Relaxed structures: BaW6O18

Biaxial strain was applied to BaW6O18 in the (0001) plane. Positive strain is tensile. Indices refer to the conventional cell of the ordered crystal (P6mm). The atoms and the rest of the lattice relaxed, so that the only stress is the imposed one.

BaW6O18 (P6mm), unstable to distortion according to a learned potential, relaxed in PBEsol (VASP):
{"group": "P6mm", "cell": {"a": 7.416, "c": 7.622}, "sites": [["Ba", "1a", 0, 0, 0.6396], ["O", "3c", 0, 0.5, 0.4989], ["O", "3c", 0, 0.5, 0.9952], ["O", "6e", 0.2087, 0.4173, 0.7445], ["O", "6e", 0.2134, 0.4269, 0.2484], ["W", "3c", 0, 0.5, 0.2473], ["W", "3c", 0, 0.5, 0.7484]]}

BaW6O18 (P6mm), -3% biaxial strain in the (0001) plane, relaxed in PBEsol (VASP):
{"group": "P6mm", "cell": {"a": 7.194, "c": 7.646}, "sites": [["Ba", "1a", 0, 0, 0.5756], ["O", "3c", 0, 0.5, 0.501], ["O", "3c", 0, 0.5, 0.9986], ["O", "6e", 0.2045, 0.409, 0.7454], ["O", "6e", 0.2074, 0.4149, 0.2524], ["W", "3c", 0, 0.5, 0.2501], ["W", "3c", 0, 0.5, 0.7518]]}

BaW6O18 (P6mm), -1.5% biaxial strain in the (0001) plane, relaxed in PBEsol (VASP):
{"group": "P6mm", "cell": {"a": 7.305, "c": 7.635}, "sites": [["Ba", "1a", 0, 0, 0.6069], ["O", "3c", 0, 0.5, 0.5001], ["O", "3c", 0, 0.5, 0.9969], ["O", "6e", 0.2067, 0.4134, 0.745], ["O", "6e", 0.2107, 0.4213, 0.2503], ["W", "3c", 0, 0.5, 0.2488], ["W", "3c", 0, 0.5, 0.7503]]}

BaW6O18 (P6mm), +1.5% biaxial strain in the (0001) plane, relaxed in PBEsol (VASP):
{"group": "P6mm", "cell": {"a": 7.528, "c": 7.61}, "sites": [["Ba", "1a", 0, 0, 0.6844], ["O", "3c", 0, 0.5, 0.4972], ["O", "3c", 0, 0.5, 0.9931], ["O", "6e", 0.2104, 0.4209, 0.7437], ["O", "6e", 0.2159, 0.4317, 0.2459], ["W", "3c", 0, 0.5, 0.2454], ["W", "3c", 0, 0.5, 0.7459]]}

BaW6O18 (P6mm), +3% biaxial strain in the (0001) plane, relaxed in PBEsol (VASP):
{"group": "P6mm", "cell": {"a": 7.639, "c": 7.598}, "sites": [["Ba", "1a", 0, 0, 0.743], ["O", "3c", 0, 0.5, 0.4947], ["O", "3c", 0, 0.5, 0.9906], ["O", "6e", 0.212, 0.424, 0.7427], ["O", "6e", 0.2179, 0.4357, 0.2427], ["W", "3c", 0, 0.5, 0.2427], ["W", "3c", 0, 0.5, 0.7427]]}

BaW6O18 (P6mm), +3% biaxial strain in the (0001) plane, other dimensions held, relaxed in PBEsol (VASP):
{"group": "P6mm", "cell": {"a": 7.639, "c": 7.622}, "sites": [["Ba", "1a", 0, 0, 0.7393], ["O", "3c", 0, 0.5, 0.495], ["O", "3c", 0, 0.5, 0.9907], ["O", "6e", 0.212, 0.4241, 0.7427], ["O", "6e", 0.2179, 0.4358, 0.2429], ["W", "3c", 0, 0.5, 0.2429], ["W", "3c", 0, 0.5, 0.7429]]}
